Trigonal K2Bi2Ni2O7 from first principles

The starting structure is that of K2Sb2Al2O7 (P-3m1), with Al replaced by Ni, and Sb replaced by Bi.

Method
VASP relaxed the atoms and the lattice in PBE+U, with PBE PAW potentials (O, K_sv, Ni_pv, Bi), a 520 eV cutoff, Gaussian smearing of 0.05 eV, U = 6.2 eV on Ni d and 4×3×2 k-points along the computed cell's own vectors. r2SCAN was run once at that geometry, with no U, from the same starting spins. The spins are collinear and spin–orbit coupling is left out, so no moment has an orbital part. An atom's moment is the part within a sphere round it, so the atoms' moments needn't add up to the cell's. In a test, such moments on V to Ni lay typically 0.2 to 0.4 μB from measured ordered moments. In a test, a search of spin orders like the one below ended with antiparallel spins for three in four known antiferromagnets, and with parallel ones for seven in eight ferromagnets.

Computing times, on virtual CPUs of a shared Intel Xeon server
Method | k-points | Work | Runs | Total CPU time
PBE+U (VASP) | 4×3×2 | 1 cell of 26 atoms, relaxed | 16 | 9.5 h
r2SCAN (VASP) | 4×3×2 | 1 cell of 26 atoms, fixed geometry | 1 | 73 min
A total includes any relaxation, mostly from another method's geometry, and further runs for band edges, spin states, other properties or references, whose cells and meshes can differ.

A machine-learned potential finds that the relaxed structure, once disturbed, distorts and gains about 18 meV per atom or more. The PBE+U formation energy is against the pure elements, each relaxed by the same method but with no U on Ni. It includes the fitted corrections of Wang et al. (2021) that the Materials Project uses: −0.687 eV for each O and −2.541 eV for each Ni. In a test on known compounds, such values lay typically 0.05 eV per atom from measured enthalpies, and over 0.18 in one case of ten. It doesn't show whether the crystal is stable against other compounds.

Results
Property | Method and value
Net spin moment of the 26-atom cell | PBE+U gives 0.00 μB, r2SCAN gives 0.00 μB
Formation energy | PBE+U gives −1.364 eV/atom
Volume | PBE+U gives 19.32 Å³ per atom

In PBE+U the state given has antiparallel spins that cancel, and a gap at the computed k-points. Its spins started with sizes of 1 μB on Ni. The cell was doubled to hold this order. The crystal was first relaxed from a start with parallel spins, and two other patterns of signs were then tried at that geometry. The lower lay 116 meV per atom of Ni below the first state, so it was relaxed in its turn and is the one given. The first had parallel spins, with a net moment of 12.00 μB for this cell. An order that wasn't tried may lie lower. The relaxation kept the symmetry of the atoms and their starting spins. Any distortions of under 0.02 Å were then averaged out.

Structure
The crystal is trigonal (P-3m1). Its 26-atom cell in POSCAR format:
K2Bi2Ni2O7
1.0
-5.9076 0 0
0 0 -8.3108
0 -10.2323 0
O K Ni Bi
14 4 4 4
Direct
0.5 0.7033 0.6696
0 0.2967 0.8304
0.2456 0.2967 0.5848
0.7456 0.7033 0.9152
0 0 0
0.2544 0.7033 0.9152
0.7544 0.2967 0.5848
0 0.7033 0.1696
0.5 0.2967 0.3304
0.7456 0.2967 0.0848
0.2456 0.7033 0.4152
0.5 0 0.5
0.7544 0.7033 0.4152
0.2544 0.2967 0.0848
0 0.5851 0.6667
0.5 0.4149 0.8333
0.5 0.5851 0.1667
0 0.4149 0.3333
0 0.7802 0
0 0.2198 0
0.5 0.7802 0.5
0.5 0.2198 0.5
0 0.1466 0.6667
0.5 0.8534 0.8333
0.5 0.1466 0.1667
0 0.8534 0.3333

Spin moments in μB, in the same order of atoms:
PBE+U: −0.15 −0.15 0.15 0.15 0.00 0.15 0.15 0.15 0.15 −0.15 −0.15 0.00 −0.15 −0.15 0.00 0.00 0.00 0.00 2.05 −2.05 −2.05 2.05 0.01 0.01 −0.01 −0.01
r2SCAN: −0.17 −0.17 0.18 0.18 0.00 0.18 0.18 0.17 0.17 −0.18 −0.18 0.00 −0.18 −0.18 0.00 0.00 0.00 0.00 1.86 −1.86 −1.86 1.86 0.00 0.00 0.00 0.00